Computed properties of TiRuPtAl (P4mm)

TiRuPtAl was built from TiRuNiAl (P4mm; itself made from RuAl by substitution) by replacing Ni by Pt.

We optimised the atoms and lattice with plane-wave PBEsol, keeping the symmetry. For comparison we relaxed it with the machine-learned potential MACE-MPA-0.

Computing times, on virtual CPUs of a shared Intel Xeon (Granite Rapids) server
Method | k-points | One run
PBEsol | 12×12×7 | 42 s on 1 CPU
r2SCAN | 12×12×7 | 2.4 min on 1 CPU
MACE-MPA-0 | n/a | under 1 s on 1 CPU
One run is the wall time to compute the 4-atom cell from scratch, at fixed geometry with those k-points, plus any analysis of its bands, orbitals and charges, which differs between methods.

The plasma energy is the unscreened one, from the bands' slopes on the Fermi surface, which was sampled on a fine grid of its own, and not on the k-mesh. It is not the plasmon's energy, which is shifted by transitions between bands. Among metals that have been measured, Drude fits to optical data mostly come within 10% of such values for simple and noble metals. They are up to about 40% lower for transition metals and their compounds, and lower still for strongly correlated ones. The mean over directions is a root mean square, and can be far from the value in any one direction: here the values in the basal plane and along c differ by a factor of up to 3.2. Spin-orbit coupling can matter with Pt: in tests on metals with 5d elements, it lowered the plasma energy by 5% typically and 17% at most. The product ρλ of resistivity and mean free path follows from the Fermi surface alone, which was sampled on a fine grid of its own, and not on the k-mesh. It assumes one mean free path λ for all electrons, and gives neither ρ nor λ by itself. The smaller it is, the less resistivity a thin film's or wire's surfaces add. As a guide to real films it is rough: among metals that have been measured, fits to resistivity against thickness match it for some, and are larger for most, at times tenfold. The mean over directions is a harmonic one, and can be far from the value in any one direction: here the values in the basal plane and along c differ by a factor of up to 7.3. Spin-orbit coupling can matter with Pt: in tests on W and Pt, it raised ρλ by 10 to 25%.

Method | Formation energy (eV/atom) | Volume per atom (Å³) | Drude plasma energy (mean over directions), in eV | Resistivity times mean free path, ρλ (mean over directions), in 10⁻¹⁶ Ω m²
PBEsol | −0.880 | 14.25 | 3.75 | 16.0
MACE-MPA-0 | −0.880 | 14.60 | n/a | n/a

It has no band gap in PBEsol, and the states at the Fermi level are mainly Ti d and Ru d.

At 0 K, PBEsol finds an imaginary vibration in a supercell of 72 atoms, which may only come from too few k-points.

The crystal is tetragonal (P4mm). Its primitive cell in POSCAR format:
TiRuPtAl
1.0
3.1283 0 0
0 3.1283 0
0 0 5.8238
Al Ti Pt Ru
1 1 1 1
Direct
0 0 0.4977
0 0 0.0095
0.5 0.5 0.7451
0.5 0.5 0.2477